Relaxed structures from a DFT study of interstitial W in ZrO2 (Pca21)

They can include metastable forms and reference structures, such as a clean host or a free molecule. Learned potentials proposed many of the starting structures, and made any amorphous part.

A periodic cell (O64WZr32), relaxed in DD-RSH-CAM:
97
Lattice="10.5722 0 0 5.2861 -10.1442 0 5.2861 0 -10.1948" pbc="T T T"
Zr 10.73 -8.938 -10.153
Zr 13.315 -6.154 -10.15
Zr 18.668 -6.234 -10.182
Zr 10.722 -3.877 -10.159
Zr 8.104 -1.38 -10.151
Zr 13.421 -1.214 -10.164
Zr 16.343 -8.922 -10.05
W 13.799 -8.763 -10.017
O 12.345 -10.116 -9.028
O 9.671 -0.019 -8.994
O 20.161 -10.075 -8.89
O 11.991 -5.218 -8.856
O 17.298 -5.211 -8.892
O 9.375 -4.914 -8.894
O 14.665 -4.875 -8.887
O 12.285 -0.101 -8.837
O 6.086 -2.767 -8.496
O 11.271 -7.881 -8.369
O 8.679 -7.311 -8.446
O 13.989 -7.312 -8.434
O 11.348 -2.819 -8.438
O 8.71 -2.308 -8.398
O 13.972 -2.267 -8.387
O 16.679 -7.866 -8.314
Zr 10.38 -6.25 -7.61
Zr 15.684 -6.236 -7.615
Zr 7.755 -3.899 -7.612
Zr 13.035 -3.88 -7.595
Zr 10.452 -1.237 -7.58
Zr 12.954 -8.889 -7.466
Zr 18.424 -8.897 -7.517
Zr 5.093 -1.296 -7.545
O 14.359 -10.023 -6.375
O 6.398 -0.137 -6.371
O 9.074 -10.05 -6.322
O 6.436 -5.232 -6.328
O 11.714 -5.223 -6.329
O 9.069 -4.933 -6.335
O 14.373 -4.929 -6.34
O 11.723 -0.15 -6.344
O 9.747 -7.358 -5.912
O 15.056 -7.332 -5.909
O 7.124 -2.82 -5.904
O 12.422 -2.838 -5.879
O 4.491 -2.291 -5.854
O 9.792 -2.259 -5.851
O 7.16 -7.929 -5.807
O 12.379 -7.867 -5.739
Zr 15.965 -8.96 -5.105
Zr 8.058 -1.211 -5.084
Zr 10.662 -8.958 -5.037
Zr 8.068 -6.28 -5.037
Zr 13.365 -6.26 -5.042
Zr 5.427 -3.905 -5.033
Zr 10.694 -3.899 -5.048
Zr 13.324 -1.221 -5.044
O 9.363 -10.034 -3.82
O 14.628 -9.994 -3.819
O 6.746 -5.228 -3.78
O 12.02 -5.244 -3.793
O 9.384 -4.959 -3.795
O 14.68 -4.953 -3.792
O 6.71 -0.181 -3.826
O 11.964 -0.207 -3.821
O 5.961 -7.92 -3.39
O 8.676 -7.347 -3.351
O 11.27 -7.96 -3.279
O 13.947 -7.314 -3.317
O 11.286 -2.86 -3.325
O 6.013 -2.845 -3.318
O 3.369 -2.287 -3.346
O 8.64 -2.243 -3.34
Zr 7.679 -8.969 -2.56
Zr 13.048 -8.977 -2.562
Zr 5.134 -6.302 -2.499
Zr 10.378 -6.319 -2.501
Zr 7.754 -3.863 -2.509
Zr 13.037 -3.911 -2.546
Zr 5.105 -1.201 -2.526
Zr 10.389 -1.19 -2.546
O 3.648 -0.044 -1.36
O 6.425 -5.155 -1.256
O 3.793 -4.931 -1.264
O 9.12 -4.906 -1.267
O 6.481 -0.199 -1.26
O 1.05 -0.103 -1.294
O 14.356 -9.982 -1.249
O 11.718 -5.26 -1.247
O 7.093 -7.697 -1.004
O 12.561 -7.843 -0.855
O 9.8 -7.371 -0.753
O 12.423 -2.891 -0.832
O 4.544 -2.31 -0.809
O 9.828 -2.245 -0.792
O 4.559 -7.281 -0.743
O 7.209 -2.848 -0.746
Zr 10.711 -3.894 -0.008

A periodic cell (O64WZr32, charge +3, net moment 1 μB), relaxed in DD-RSH-CAM:
97
Lattice="10.5722 0 0 5.2861 -10.1442 0 5.2861 0 -10.1948" pbc="T T T"
Zr 10.695 -8.935 -10.154
Zr 18.713 -6.197 -10.184
Zr 10.748 -3.849 -10.176
Zr 13.461 -1.227 -10.163
Zr 16.472 -8.917 -10.074
Zr 8.097 -1.425 -10.103
W 13.891 -8.74 -9.911
O 15.05 -10.126 -9.018
O 12.462 -10.014 -9.042
O 20.239 -10.109 -8.872
O 12.045 -5.182 -8.897
O 17.335 -5.172 -8.894
O 9.413 -4.898 -8.9
O 14.688 -4.939 -8.921
O 12.384 -0.037 -8.857
O 13.939 -7.398 -8.51
O 8.71 -7.317 -8.479
O 11.366 -2.795 -8.456
O 6.153 -2.696 -8.548
O 8.739 -2.292 -8.404
O 14.014 -2.306 -8.407
O 11.306 -7.881 -8.346
O 16.706 -7.838 -8.335
Zr 10.378 -6.259 -7.619
Zr 15.732 -6.232 -7.616
Zr 7.782 -3.894 -7.6
Zr 13.034 -3.868 -7.588
Zr 10.467 -1.251 -7.554
Zr 18.448 -8.86 -7.467
Zr 5.087 -1.324 -7.514
Zr 12.91 -8.845 -7.287
O 14.336 -10.035 -6.377
O 14.397 -4.923 -6.362
O 6.376 -0.1 -6.372
O 11.699 -0.121 -6.356
O 9.056 -10.061 -6.277
O 6.443 -5.234 -6.349
O 11.731 -5.233 -6.342
O 9.078 -4.935 -6.334
O 14.959 -7.379 -6.002
O 9.696 -7.389 -5.944
O 7.088 -2.804 -5.925
O 12.39 -2.829 -5.901
O 9.768 -2.27 -5.865
O 17.682 -7.901 -5.781
O 4.453 -2.3 -5.834
O 12.318 -7.854 -5.666
Zr 15.936 -8.95 -5.115
Zr 5.424 -3.905 -5.053
Zr 10.681 -3.9 -5.051
Zr 8.047 -1.223 -5.071
Zr 10.602 -8.954 -4.986
Zr 8.065 -6.259 -5.033
Zr 13.365 -6.207 -5.041
Zr 13.303 -1.25 -5.038
O 14.617 -9.978 -3.82
O 11.987 -5.253 -3.793
O 6.711 -5.209 -3.801
O 9.365 -4.952 -3.797
O 14.636 -4.916 -3.815
O 6.678 -0.175 -3.833
O 11.942 -0.185 -3.849
O 9.299 -10.005 -3.745
O 13.973 -7.299 -3.351
O 5.991 -7.911 -3.34
O 8.676 -7.335 -3.334
O 6.01 -2.822 -3.32
O 11.303 -2.836 -3.343
O 3.366 -2.245 -3.307
O 8.65 -2.222 -3.347
O 11.253 -7.964 -3.233
Zr 7.67 -8.985 -2.68
Zr 13.069 -8.974 -2.586
Zr 13.029 -3.901 -2.565
Zr 7.752 -3.833 -2.559
Zr 5.107 -6.268 -2.525
Zr 10.415 -6.294 -2.506
Zr 5.122 -1.199 -2.519
Zr 10.398 -1.169 -2.536
O 6.497 -5.196 -1.267
O 3.846 -4.884 -1.276
O 9.16 -4.829 -1.295
O 6.52 -0.194 -1.268
O 1.089 -0.06 -1.306
O 8.928 -9.991 -1.243
O 14.38 -9.96 -1.237
O 11.748 -5.241 -1.247
O 12.618 -7.816 -0.876
O 7.251 -7.809 -0.809
O 4.628 -7.246 -0.755
O 7.217 -2.856 -0.764
O 12.454 -2.885 -0.837
O 4.548 -2.221 -0.779
O 9.863 -2.22 -0.796
O 9.805 -7.315 -0.672
Zr 8.072 -5.966 -0.052
Zr 10.754 -3.864 -0.005

A periodic cell (O64WZr32, charge +6), relaxed in DD-RSH-CAM:
97
Lattice="10.5722 0 0 5.2861 -10.1442 0 5.2861 0 -10.1948" pbc="T T T"
Zr 18.744 -6.118 -10.108
Zr 10.388 -8.872 -10.011
W 14.219 -8.868 -10.016
Zr 17.251 -8.866 -10.014
Zr 13.228 -6.023 -9.989
Zr 15.941 -3.876 -9.979
Zr 10.653 -3.723 -10.019
Zr 7.942 -1.565 -10.017
Zr 13.453 -1.478 -9.903
O 15.338 -9.985 -9.143
O 12.758 -9.892 -9.066
O 19.084 -7.944 -9.012
O 15.134 -0.365 -8.952
O 14.907 -5.281 -8.879
O 9.588 -5.147 -8.797
O 17.53 -5.013 -8.765
O 6.452 -2.481 -8.78
O 13.896 -7.61 -8.665
O 9.089 -2.53 -8.658
O 11.733 -2.542 -8.735
O 12.166 -5.07 -8.62
O 14.396 -2.779 -8.647
O 12.505 -0.142 -8.622
O 11.259 -7.765 -8.481
O 16.716 -7.746 -8.394
Zr 15.829 -6.318 -7.35
Zr 7.915 -3.786 -7.441
Zr 5.218 -1.403 -7.407
Zr 10.665 -1.273 -7.449
Zr 10.583 -6.259 -7.349
Zr 13.129 -3.749 -7.337
Zr 12.898 -8.78 -7.198
Zr 18.312 -8.754 -7.184
O 11.395 -9.984 -6.48
O 16.685 -9.918 -6.346
O 14.295 -5.071 -6.259
O 12.109 -2.355 -6.254
O 8.819 -0.015 -6.276
O 9.319 -7.568 -6.237
O 14.608 -7.594 -6.192
O 6.376 -4.996 -6.208
O 9.02 -5.02 -6.19
O 6.822 -2.482 -6.221
O 3.577 -0.013 -6.162
O 11.674 -4.948 -6.136
O 14.725 -2.553 -6.082
O 9.528 -2.482 -6.143
O 11.947 -7.486 -5.985
O 17.268 -7.528 -5.874
Zr 13.265 -6.265 -4.95
Zr 10.39 -8.9 -4.917
Zr 15.687 -8.833 -4.889
Zr 7.985 -6.255 -4.878
Zr 5.328 -3.798 -4.909
Zr 10.488 -3.804 -4.905
Zr 7.991 -1.344 -4.942
Zr 13.274 -1.339 -4.866
O 6.704 -0.051 -3.973
O 11.944 -0.105 -3.855
O 14.165 -7.589 -3.665
O 9.533 -5.13 -3.668
O 14.736 -5.047 -3.734
O 11.685 -2.646 -3.684
O 8.831 -7.629 -3.604
O 12.123 -5.23 -3.562
O 6.833 -5.106 -3.596
O 6.391 -2.591 -3.623
O 9.028 -2.579 -3.624
O 3.738 -2.536 -3.559
O 4.039 -0.02 -3.629
O 9.322 -0.033 -3.601
O 11.422 -7.797 -3.494
O 6.135 -7.742 -3.363
Zr 7.615 -8.975 -2.633
Zr 13.03 -8.987 -2.65
Zr 13.138 -3.839 -2.474
Zr 10.583 -1.351 -2.467
Zr 5.267 -1.298 -2.455
Zr 10.694 -6.313 -2.36
Zr 5.233 -6.188 -2.409
Zr 7.923 -3.801 -2.364
O 5.967 -9.967 -1.357
O 11.424 -9.977 -1.448
O 8.611 -10.134 -1.165
O 12.512 -7.445 -1.212
O 9.101 -5.069 -1.154
O 3.832 -4.823 -1.174
O 12.166 -2.513 -1.198
O 11.745 -5.048 -1.08
O 6.946 -2.553 -1.071
O 6.459 -5.101 -1.038
O 9.578 -2.455 -1.025
O 4.57 -7.238 -0.876
O 4.327 -2.324 -0.938
O 13.791 -9.797 -0.816
O 7.487 -7.836 -0.776
O 10.06 -7.756 -0.685

A periodic cell (O64WZr32, charge +3, net moment 3 μB), relaxed in HSE06:
97
Lattice="10.5722 0 0 5.2861 -10.1442 0 5.2861 0 -10.1948" pbc="T T T"
Zr 10.714 -8.924 -10.159
Zr 10.757 -3.844 -10.186
Zr 8.079 -1.466 -10.084
Zr 13.521 -1.239 -10.132
Zr 16.637 -8.898 -9.994
W 13.992 -8.786 -9.993
O 12.559 -9.941 -9.07
O 9.858 0 -9.046
O 12.015 -5.187 -8.878
O 17.312 -5.183 -8.888
O 9.392 -4.874 -8.891
O 14.671 -4.893 -8.909
O 15.113 -0.085 -8.943
O 17.845 -10.072 -8.847
O 6.221 -2.664 -8.623
O 8.718 -7.316 -8.522
O 13.938 -7.317 -8.523
O 11.399 -2.756 -8.48
O 8.752 -2.276 -8.362
O 14.046 -2.316 -8.389
O 11.316 -7.877 -8.342
O 16.711 -7.823 -8.241
Zr 10.378 -6.257 -7.63
Zr 15.685 -6.206 -7.615
Zr 7.77 -3.904 -7.603
Zr 13.03 -3.862 -7.589
Zr 5.151 -1.358 -7.501
Zr 10.472 -1.259 -7.528
Zr 12.985 -8.756 -7.304
Zr 18.486 -8.738 -7.331
O 14.353 -10.029 -6.394
O 6.434 -0.092 -6.396
O 11.73 -0.091 -6.362
O 9.101 -10.079 -6.312
O 6.438 -5.23 -6.328
O 11.717 -5.238 -6.334
O 9.078 -4.934 -6.322
O 14.386 -4.922 -6.347
O 9.584 -7.462 -6.023
O 14.882 -7.413 -6.031
O 7.033 -2.773 -5.971
O 12.353 -2.808 -5.918
O 4.431 -2.312 -5.823
O 9.744 -2.262 -5.844
O 7.055 -7.873 -5.684
O 12.265 -7.829 -5.691
Zr 15.903 -8.959 -5.11
Zr 8.026 -1.21 -5.097
Zr 13.299 -1.236 -5.06
Zr 10.609 -8.989 -5.033
Zr 8.054 -6.227 -4.992
Zr 13.34 -6.209 -5.035
Zr 5.405 -3.896 -5.023
Zr 10.67 -3.902 -5.05
O 11.903 -0.207 -3.855
O 9.267 -9.981 -3.78
O 14.568 -9.973 -3.831
O 11.957 -5.263 -3.792
O 6.692 -5.216 -3.778
O 9.347 -4.941 -3.785
O 14.611 -4.92 -3.811
O 6.633 -0.201 -3.841
O 8.622 -2.218 -3.358
O 11.236 -7.979 -3.267
O 5.943 -7.943 -3.307
O 8.65 -7.312 -3.295
O 13.947 -7.3 -3.35
O 11.282 -2.852 -3.34
O 5.991 -2.839 -3.289
O 3.355 -2.24 -3.329
Zr 7.643 -9.006 -2.658
Zr 13.043 -8.991 -2.602
Zr 13.021 -3.894 -2.582
Zr 5.105 -6.27 -2.519
Zr 10.413 -6.314 -2.512
Zr 7.756 -3.829 -2.527
Zr 5.083 -1.178 -2.502
Zr 10.377 -1.168 -2.547
O 8.876 -10.129 -1.307
O 6.493 -5.202 -1.25
O 3.855 -4.862 -1.281
O 9.156 -4.891 -1.273
O 1.061 -0.061 -1.31
O 14.365 -9.952 -1.242
O 11.762 -5.261 -1.248
O 6.501 -0.179 -1.245
O 12.63 -7.803 -0.892
O 12.448 -2.897 -0.863
O 7.253 -7.817 -0.801
O 9.851 -2.255 -0.834
O 4.534 -2.248 -0.771
O 9.882 -7.386 -0.684
O 4.624 -7.219 -0.744
O 7.233 -2.861 -0.743
Zr 13.437 -6.16 -0.008
Zr 8.043 -6.02 -0.001
Zr 10.748 -3.888 -0.027

A periodic cell (O64WZr32, charge +3, net moment 3 μB), relaxed in DD-RSH-CAM:
97
Lattice="10.5722 0 0 5.2861 -10.1442 0 5.2861 0 -10.1948" pbc="T T T"
Zr 18.725 -6.168 -10.18
Zr 13.325 -6.021 -10.177
Zr 10.759 -3.836 -10.16
Zr 10.709 -8.919 -10.146
Zr 8.07 -1.478 -10.077
Zr 13.515 -1.245 -10.13
Zr 16.635 -8.897 -10.002
W 13.987 -8.795 -10.002
O 12.559 -9.942 -9.077
O 15.141 -10.137 -9.038
O 17.84 -10.065 -8.857
O 12.046 -5.158 -8.865
O 17.342 -5.152 -8.878
O 9.421 -4.899 -8.882
O 14.699 -4.918 -8.901
O 15.104 -0.074 -8.929
O 6.237 -2.634 -8.635
O 8.739 -7.334 -8.523
O 13.944 -7.338 -8.535
O 11.416 -2.732 -8.487
O 11.334 -7.857 -8.359
O 8.773 -2.305 -8.388
O 14.065 -2.332 -8.414
O 16.73 -7.795 -8.28
Zr 10.383 -6.268 -7.608
Zr 15.687 -6.219 -7.598
Zr 7.779 -3.897 -7.58
Zr 13.036 -3.844 -7.567
Zr 5.15 -1.351 -7.5
Zr 10.465 -1.256 -7.526
Zr 12.987 -8.755 -7.304
Zr 18.482 -8.745 -7.339
O 14.331 -10.042 -6.38
O 6.413 -0.07 -6.399
O 11.705 -0.076 -6.365
O 9.081 -10.083 -6.298
O 6.408 -5.209 -6.32
O 11.694 -5.216 -6.32
O 9.052 -4.952 -6.311
O 14.358 -4.942 -6.338
O 9.582 -7.471 -6.025
O 14.869 -7.436 -6.048
O 7.02 -2.753 -5.983
O 12.342 -2.788 -5.926
O 4.415 -2.332 -5.854
O 9.727 -2.284 -5.871
O 17.612 -7.851 -5.725
O 12.252 -7.81 -5.721
Zr 15.906 -8.951 -5.102
Zr 8.023 -1.219 -5.083
Zr 10.606 -8.981 -5.021
Zr 8.045 -6.238 -4.98
Zr 13.333 -6.216 -5.022
Zr 5.396 -3.886 -5.013
Zr 10.663 -3.892 -5.035
Zr 13.297 -1.242 -5.05
O 11.922 -0.191 -3.855
O 9.287 -9.998 -3.768
O 14.586 -9.986 -3.822
O 6.711 -5.199 -3.767
O 11.979 -5.249 -3.78
O 9.369 -4.962 -3.779
O 14.629 -4.934 -3.803
O 6.657 -0.179 -3.846
O 13.964 -7.321 -3.367
O 11.297 -2.833 -3.355
O 3.372 -2.263 -3.351
O 8.641 -2.245 -3.378
O 11.259 -7.957 -3.284
O 5.969 -7.919 -3.329
O 8.664 -7.336 -3.317
O 6.006 -2.819 -3.308
Zr 7.648 -9.005 -2.652
Zr 13.052 -8.991 -2.594
Zr 13.029 -3.895 -2.57
Zr 5.109 -6.271 -2.508
Zr 10.415 -6.319 -2.496
Zr 7.758 -3.828 -2.514
Zr 5.085 -1.187 -2.49
Zr 10.382 -1.17 -2.538
O 3.836 -4.881 -1.27
O 9.136 -4.902 -1.262
O 6.477 -0.162 -1.255
O 1.03 -0.028 -1.322
O 3.559 -0.014 -1.303
O 14.343 -9.977 -1.241
O 11.745 -5.252 -1.235
O 6.48 -5.193 -1.229
O 12.629 -7.799 -0.888
O 12.428 -2.879 -0.88
O 7.258 -7.811 -0.801
O 4.619 -7.24 -0.76
O 7.215 -2.84 -0.762
O 4.519 -2.268 -0.782
O 9.839 -2.268 -0.843
O 9.884 -7.414 -0.703
Zr 10.749 -3.884 -0.009
